Relaxed structures: Mg4CdCuO6

One point defect at a time was put into Mg4CdCuO6: O vacancy (site 1 of 4); O vacancy (site 3 of 4); O vacancy (site 4 of 4). The perfect cell has 24 atoms. Its lattice was held, and the atoms relaxed.

A neutral O vacancy (site 1 of 4) in Mg4CdCuO6 (P2/m), 24-atom cell, spin-polarized, relaxed in LDA (VASP):
23
Lattice="0 -5.9231 0 5.2561 -2.9615 0.2166 0.3066 2.9615 7.5327" pbc="T T T"
Cu 0.152 -5.923 0.049
Cd 2.578 -7.324 0.146
Cd 2.578 -4.522 0.146
O 4.628 -7.38 1.533
O 4.628 -4.467 1.533
O 1.97 -2.962 1.578
Mg 0.993 -4.377 2.641
Mg 0.993 -1.546 2.641
Mg 3.691 -2.962 2.671
Mg 3.78 -5.923 2.762
O 0.172 0 3.688
O 2.746 -4.478 3.784
O 2.746 -1.445 3.784
O 5.397 -5.923 4.015
Mg 1.864 -2.962 5.046
Mg 1.895 0 5.058
Mg 4.529 -4.456 5.208
Mg 4.529 -1.467 5.208
O 3.568 -2.962 6.072
O 0.943 -1.456 6.179
O 3.576 0 6.215
O 0.943 1.456 6.179
Cu 5.547 -2.962 7.708

A neutral O vacancy (site 3 of 4) in Mg4CdCuO6 (P2/m), 24-atom cell, spin-polarized, relaxed in LDA (VASP):
{"group": "C2/m", "cell": {"a": 10.521, "b": 5.923, "c": 8.833, "beta": 121.72}, "sites": [["Cd", "4g", 0, 0.2386, 0], ["Cu", "4i", 0.2454, 0, 0.9992], ["Mg", "4i", 0.2406, 0.5, 0.659], ["Mg", "4i", 0.2441, 0.5, 0.3263], ["Mg", "8j", 0.0037, 0.2644, 0.3282], ["O", "2d", 0, 0.5, 0.5], ["O", "4f", 0.25, 0.25, 0.5], ["O", "4i", 0.0257, 0.5, 0.1911], ["O", "4i", 0.0329, 0, 0.2158], ["O", "8j", 0.2213, 0.2468, 0.8082]]}

A neutral O vacancy (site 4 of 4) in Mg4CdCuO6 (P2/m), 24-atom cell, spin-polarized, relaxed in LDA (VASP):
{"group": "C2/m", "cell": {"a": 10.521, "b": 5.923, "c": 8.833, "beta": 121.72}, "sites": [["Cd", "4i", 0.2426, 0, 0], ["Cu", "4g", 0, 0.2331, 0], ["Mg", "4i", 0.2379, 0.5, 0.3211], ["Mg", "4i", 0.2388, 0.5, 0.6582], ["Mg", "8j", 0.0117, 0.2649, 0.3271], ["O", "2d", 0, 0.5, 0.5], ["O", "4f", 0.25, 0.25, 0.5], ["O", "4i", 0.0182, 0.5, 0.1733], ["O", "4i", 0.0309, 0, 0.1983], ["O", "8j", 0.2069, 0.2423, 0.7856]]}
